Cubic Gd6Cu16Ge7 from first principles

The starting structure is that of Hf6Ni16Si7 (Fm-3m), with Hf replaced by Gd, Si replaced by Ge, and Ni replaced by Cu.

VASP relaxed the atoms and the lattice in PBE+U, with PBE PAW potentials (Cu, Ge_d, Gd), a 520 eV cutoff, Gaussian smearing of 0.1 eV, U = 6 eV on Gd f and 4×4×4 k-points along the computed cell's own vectors. The spins are collinear and spin–orbit coupling is left out, so no moment has an orbital part. An atom's moment is the part within a sphere round it, so the atoms' moments needn't add up to the cell's. In a test, a search of spin orders like the one below ended with antiparallel spins for three in four known antiferromagnets, and with parallel ones for seven in eight ferromagnets.

Computing times, on virtual CPUs of a shared Intel Xeon server
Method | k-points | Work | Runs | Total CPU time
PBE+U (VASP) | 4×4×4 | 1 cell of 29 atoms, relaxed | 7 | 71 h
A total includes any relaxation, mostly from another method's geometry, and further runs for band edges, spin states, other properties or references, whose cells and meshes can differ.

The PBE+U formation energy is against the pure elements, each relaxed by the same method, and has no fitted corrections. In a test on known compounds, such values lay typically 0.05 eV per atom from measured enthalpies, and over 0.18 in one case of ten. It doesn't show whether the crystal is stable against other compounds.

The crystal is cubic (Fm-3m). Its 29-atom cell in fractional coordinates:
a, b, c = 8.758, 8.758, 8.758 Å; α, β, γ = 60°, 60°, 60°
Cu 0.6743 0.6743 0.6743
Cu 0.1209 0.1209 0.6372
Cu 0.8791 0.8791 0.8791
Cu 0.6743 0.977 0.6743
Cu 0.6743 0.6743 0.977
Cu 0.6372 0.1209 0.1209
Cu 0.1209 0.6372 0.1209
Cu 0.3257 0.3257 0.3257
Cu 0.3628 0.8791 0.8791
Cu 0.8791 0.8791 0.3628
Cu 0.8791 0.3628 0.8791
Cu 0.023 0.3257 0.3257
Cu 0.1209 0.1209 0.1209
Cu 0.3257 0.3257 0.023
Cu 0.977 0.6743 0.6743
Cu 0.3257 0.023 0.3257
Ge 0.5 0 0.5
Ge 0 0 0
Ge 0 0 0.5
Ge 0 0.5 0
Ge 0.5 0 0
Ge 0.5 0.5 0
Ge 0 0.5 0.5
Gd 0.2891 0.7109 0.2891
Gd 0.2891 0.2891 0.7109
Gd 0.7109 0.2891 0.2891
Gd 0.7109 0.7109 0.2891
Gd 0.2891 0.7109 0.7109
Gd 0.7109 0.2891 0.7109

Spin moments in μB, in the same order of atoms:
PBE+U: 0.00 −0.01 −0.01 0.00 0.00 −0.01 −0.01 0.00 −0.01 −0.01 −0.01 0.00 −0.01 0.00 0.00 0.00 −0.02 −0.01 −0.01 −0.02 −0.01 −0.01 −0.01 6.95 6.92 6.92 6.92 6.92 −6.95

Net spin moment of the 29-atom cell: PBE+U gives 28.75 μB
Formation energy: PBE+U gives −0.335 eV/atom
Volume: PBE+U gives 16.38 Å³ per atom

In PBE+U the state given has antiparallel spins that don't cancel, and no gap or one of under 0.1 eV. Its spins started with sizes of 7 μB on Gd. The crystal was first relaxed from a start with parallel spins, and two other patterns of signs were then tried at that geometry. The lower lay 5 meV per atom of Gd below the first state, so it was relaxed in its turn and is the one given. The first had parallel spins, with a net moment of 43.09 μB for this cell. So small a difference leaves the true order open. The relaxation kept the symmetry of the atoms and their starting spins. Any distortions of under 0.02 Å were then averaged out.